LiAgCu4Ga2S8 (Amm2)

This crystal was derived from AgCu2GaS4 (I-42m) by replacing 50% of the Ag by Li in an ordered pattern.

Method
PBEsol: plane-wave DFT (VASP), gave the structure
PET-OMat-S: machine-learned potential, relaxed for itself

Computing times, on virtual CPUs of a shared Intel Xeon server
Method | k-points | One run
PBEsol (VASP) | 6×6×5 | not given
r2SCAN (GPAW) | 6×6×5 | 7.7 min on 8 CPUs
PET-OMat-S | n/a | under 1 s on 1 CPU
PBEsol+DMFT (w2dynamics) | 6×6×4 | not given
One run is the wall time to compute the 16-atom cell from scratch, at fixed geometry with those k-points, plus any analysis of its bands, orbitals and charges, which differs between methods. DMFT's k-points and times are for primitive cells, which can have fewer atoms, and one run covers its bands and all the iterations of its loop.

The formation energy's elemental references include the S8 molecule. The density of states is a broadened average over interpolated bands, and can be 20% or more from the value at the Fermi level itself.

Structure
Orthorhombic, Amm2 (No. 38), with a = 7.577 Å, b = 7.584 Å, c = 10.289 Å
S 4d (0, 0.256, 0.1310), 4e (1/2, 0.236, 0.1348), 4c (0.256, 0, 0.8685), 4c (0.238, 0, 0.3652)
Cu 8f (0.248, 0.251, 0.2501)
Ga 2a (0, 0, 0.5047), 2b (1/2, 0, 0.9948)
Li 2a (0, 0, 0.9989)
Ag 2b (1/2, 0, 0.5019)

Properties
Property | PBEsol | PET-OMat-S
Formation energy (eV/atom) | −0.459 | −0.442
Volume per atom (Å³) | 18.48 | 19.34
Bulk modulus (GPa) | n/a | 66
Density of states within 0.4 eV of E_F (states/eV per atom) | 0.62 | n/a

It has no band gap in PBEsol, and the states at the Fermi level are mainly Cu d and S p. Dynamical mean-field theory (PBEsol+DMFT in w2dynamics; U = 9.4 eV and J = 0.98 eV on Cu d; a static U of 3 eV on S p) describes the paramagnet at 600 K. Such results depend on U and J, and some true Mott insulators stay metals. The paramagnet is a Fermi liquid. It has a mass enhancement of 1.0 and no large unscreened d moment.

Stability
At 0 K, PET-OMat-S finds no imaginary vibration in a supercell of 64 atoms. Its PBEsol energy of mixing from AgCu2GaS4 and LiCu2GaS4 in the I-42m structure is −4 meV/atom.